Computed properties of Sb2Ga2N3P (P3m1)

Sb2Ga2N3P was built from In2Ga2N3P (P3m1; itself made from InN by substitution) by replacing In by Sb.

The geometry is from PBEsol (our DFT code, 420 eV cutoff) under symmetry constraints. Values from the machine-learned potential MACE-MPA-0 follow a separate relaxation.

Computing times, on virtual CPUs of a shared Intel Xeon (Granite Rapids) server
Method | k-points | One run
PBEsol (our DFT code) | 13×13×3 | 78 s on 1 CPU
LAK (VASP) | 13×13×3 | not given
MACE-MPA-0 | n/a | under 1 s on 1 CPU
One run is the wall time to compute the 8-atom cell from scratch, at fixed geometry with those k-points, plus any analysis of its bands, orbitals and charges, which differs between methods.

The cell's proportions changed by 24% as it relaxed. A machine-learned potential finds that this structure, once disturbed, distorts and gains at least 131 meV per atom. The density of states is a broadened average over interpolated bands, and can be 20% or more from the value at the Fermi level itself. The formation energy's elemental references include orthorhombic P.

Property | PBEsol | MACE-MPA-0
Formation energy (eV/atom) | 0.090 | 0.062
Volume per atom (Å³) | 15.47 | 16.25
Density of states at E_F (states/eV per atom) | 0.30 | n/a
Highest phonon at Γ (cm⁻¹) | 646 | 569

It has no band gap in PBEsol.

At 0 K, PBEsol finds it unstable, with imaginary vibration at the zone centre (down to 46i cm⁻¹). In PBEsol it is unstable against its elements.

data_Sb2Ga2N3P
_symmetry_space_group_name_H-M 'P3m1'
_symmetry_Int_Tables_number 156
_cell_length_a 3.232
_cell_length_b 3.232
_cell_length_c 13.685
_cell_angle_alpha 90
_cell_angle_beta 90
_cell_angle_gamma 120
loop_
_atom_site_label
_atom_site_fract_x
_atom_site_fract_y
_atom_site_fract_z
N1 0.3333 0.6667 0.5669
N2 0 0 0.7539
N3 0 0 0.3805
P1 0.3333 0.6667 0.0744
Ga1 0.3333 0.6667 0.7131
Ga2 0 0 0.5262
Sb1 0 0 0.9293
Sb2 0.3333 0.6667 0.2957